Relaxed structures: SrCuTeO6

The Cu and Te atoms of SrCuTeO6 were arranged in different patterns on the sites that they share. All patterns used one cell of 18 atoms with 4 of these sites, and the atoms and the lattice relaxed.

SrCuTeO6 (P312), spin-polarized, relaxed in r2SCAN (VASP):
{"group": "P312", "cell": {"a": 5.097, "c": 5.426}, "sites": [["Cu", "1d", "1/3", "2/3", 0.5], ["O", "6l", 0.3825, 0.0026, 0.701], ["Sr", "1a", 0, 0, 0], ["Te", "1f", "2/3", "1/3", 0.5]]}

SrCuTeO6 (P312), spin-polarized, relaxed in PBEsol (VASP):
{"group": "P312", "cell": {"a": 5.106, "c": 5.397}, "sites": [["Cu", "1b", 0, 0, 0.5], ["O", "6l", 0.0482, 0.3339, 0.7038], ["Sr", "1e", "2/3", "1/3", 0], ["Te", "1d", "1/3", "2/3", 0.5]]}

SrCuTeO6 (P312), spin-polarized, relaxed in BEEF-vdW (VASP):
{"group": "P312", "cell": {"a": 5.207, "c": 5.475}, "sites": [["Cu", "1d", "1/3", "2/3", 0.5], ["O", "6l", 0.3849, 0.0055, 0.7031], ["Sr", "1a", 0, 0, 0], ["Te", "1f", "2/3", "1/3", 0.5]]}

SrCuTeO6 (P-31c), relaxed in PBEsol (VASP):
{"group": "P-31c", "cell": {"a": 5.109, "c": 10.767}, "sites": [["Cu", "2c", "1/3", "2/3", 0.25], ["O", "12i", 0.0003, 0.3837, 0.8525], ["Sr", "2b", 0, 0, 0], ["Te", "2d", "1/3", "2/3", 0.75]]}

SrCuTeO6 (P-31c), relaxed in BEEF-vdW (VASP):
{"group": "P-31c", "cell": {"a": 5.21, "c": 10.929}, "sites": [["Cu", "2c", "1/3", "2/3", 0.25], ["O", "12i", 0.0054, 0.387, 0.8521], ["Sr", "2b", 0, 0, 0], ["Te", "2d", "1/3", "2/3", 0.75]]}

SrCuTeO6 (P-31m), spin-polarized, unstable to distortion according to a learned potential, relaxed in PBEsol (VASP):
{"group": "P-31m", "cell": {"a": 5.263, "c": 10.54}, "sites": [["Cu", "2c", "1/3", "2/3", 0], ["O", "6k", 0, 0.3728, 0.6046], ["O", "6k", 0, 0.4005, 0.0985], ["Sr", "2e", 0, 0, 0.203], ["Te", "2d", "1/3", "2/3", 0.5]]}

SrCuTeO6 (P-31m), spin-polarized, unstable to distortion according to a learned potential, relaxed in BEEF-vdW (VASP):
{"group": "P-31m", "cell": {"a": 5.357, "c": 10.768}, "sites": [["Cu", "2c", "1/3", "2/3", 0], ["O", "6k", 0, 0.3756, 0.6029], ["O", "6k", 0, 0.4002, 0.0991], ["Sr", "2e", 0, 0, 0.2046], ["Te", "2d", "1/3", "2/3", 0.5]]}
